Computed properties of Sn3Hg3Se5Te (P4mm)

This crystal was derived from Sn3Ge3Se5Te (P4mm; itself made from GeSe by substitution) by replacing Ge by Hg.

How was it computed?
The geometry is from r2SCAN (VASP, 500 eV cutoff) under symmetry constraints. Single-point runs followed with the hybrid HSE06 (VASP). Values from PBEsol (VASP) and the machine-learned potential PET-OMAD-S follow a separate relaxation.

Computing times, on virtual CPUs of a shared Intel Xeon server
Method | k-points | One run
r2SCAN (VASP) | 8×8×2 | not given
r2SCAN (GPAW) | 8×8×2 | 4.4 min on 8 CPUs
PBEsol (VASP) | 8×8×2 | not given
HSE06 (VASP) | 8×8×2 | not given
PET-OMAD-S | n/a | under 1 s on 1 CPU
One run is the wall time to compute the 12-atom cell from scratch, at fixed geometry with those k-points, plus any analysis of its bands, orbitals and charges, which differs between methods. HSE06 (VASP) takes its exact exchange from every second k-point along each axis.

A machine-learned potential finds that this structure, once disturbed, distorts and gains at least 38 meV per atom. HSE06 tends to make a metal's bands too wide and its moments too large, so a GGA is often nearer to measurement. The density of states is a broadened average over interpolated bands, and can be 20% or more from the value at the Fermi level itself.

What does the calculation predict?
Formation energy (eV/atom): r2SCAN gives −0.256, PBEsol gives −0.267, PET-OMAD-S gives −0.273
Volume per atom (Å³): r2SCAN gives 26.41, PBEsol gives 25.41, PET-OMAD-S gives 25.29
Density of states within 0.4 eV of E_F (states/eV per atom): r2SCAN gives 0.29, HSE06 gives 0.22, PBEsol gives 0.32

It has no band gap in r2SCAN. It has none in HSE06 either.

What is known of its stability?
At 0 K, PET-OMAD-S finds it unstable, with imaginary vibration in a supercell of 48 atoms (down to 63i cm⁻¹).

Where are the atoms?
The crystal is tetragonal (P4mm). Its primitive cell in extended XYZ format, in Å:
12
Lattice="-4.1811 0 0 0 -4.1811 0 0 0 18.1275" pbc="T T T"
Hg -2.091 -2.091 3.288
Hg 0 0 6.19
Hg -2.091 -2.091 8.997
Se -2.091 -2.091 6.266
Se 0 0 9.12
Se -2.091 -2.091 11.951
Se 0 0 15.057
Se -2.091 -2.091 17.95
Sn 0 0 18.024
Sn 0 0 11.886
Sn -2.091 -2.091 15.063
Te 0 0 3.1